Cubic RuPtAgGa from first principles

RuPtAgGa was built from RuPtAgAl (I-4m2; itself made from Co2NiAl by substitution) by replacing Al by Ga.

Method
Our DFT code relaxed the cell in PBEsol, with our DFT code's soft PAW datasets, plane waves to 420 eV, Gaussian smearing of 0.1 eV. A copy was also relaxed with the machine-learned potential PET-OMAD-S.

Computing times, on virtual CPUs of a shared Intel Xeon (Granite Rapids) server
Method | k-points | One run
PBEsol (our DFT code) | 12×12×12 | 36 s on 1 CPU
r2SCAN (our DFT code) | 12×12×12 | 26 s on 1 CPU
PET-OMAD-S | n/a | under 1 s on 1 CPU
One run is the wall time to compute the 4-atom cell from scratch, at fixed geometry with those k-points, plus any analysis of its bands, orbitals and charges, which differs between methods.

The plasma energy is the unscreened one, from the bands' slopes on the Fermi surface, which was sampled on a fine grid of its own, and not on the k-mesh. It is not the plasmon's energy, which is shifted by transitions between bands. Among metals that have been measured, Drude fits to optical data mostly come within 10% of such values for simple and noble metals. They are up to about 40% lower for transition metals and their compounds, and lower still for strongly correlated ones. Spin-orbit coupling can matter with Pt: in tests on metals with 5d elements, it lowered the plasma energy by 5% typically and 17% at most. The resistivity is only the part that phonons cause in a perfect, ordered crystal, by the Boltzmann equation with harmonic phonons and no thermal expansion. In tests, half of 39 compounds measured 1.2 to 2 times PBEsol's, in part from their defects. A third measured more, carbides often several times as much, and a few somewhat less. Spin-orbit coupling is left out, and can matter with Pt: in tests with Ta, W, Re, Ir and Pt, leaving it out put the resistivity 4 to 36% low.

Structure
Cubic, F-43m (No. 216), with a = 6.168 Å
Ga 4a (0, 0, 0)
Ru 4c (1/4, 1/4, 1/4)
Ag 4b (0, 0, 1/2)
Pt 4d (1/4, 1/4, 3/4)

Properties
Method | Formation energy (eV/atom) | Volume per atom (Å³) | Resistivity from phonons at 300 K (mean over directions), in μΩ cm | Drude plasma energy (mean over directions), in eV
PBEsol | 0.009 | 14.67 | 21.9 | 4.93
PET-OMAD-S | −0.001 | 14.62 | n/a | n/a

It has no band gap in PBEsol, and the states at the Fermi level are mainly Ru d. rVV10 in the program VASP disagrees on the volume per atom, giving 15.77 Å³.

Stability
At 0 K, PBEsol finds no imaginary vibration in a supercell of 108 atoms.